Relaxed structures: Cd2OSe

In Cd2OSe, every Cd atom was replaced by Fe, Ni or Cu. Each began in the structure of Cd2OSe, and the atoms and the lattice relaxed within its symmetry.

Fe2OSe (R-3m), held on the lattice of Cd2OSe, spin-polarized, relaxed in PBEsol (VASP):
{"group": "R-3m", "cell": {"a": 3.658, "c": 18.029}, "sites": [["Fe", "6c", 0, 0, 0.2816], ["O", "3a", 0, 0, 0], ["Se", "3b", 0, 0, 0.5]]}
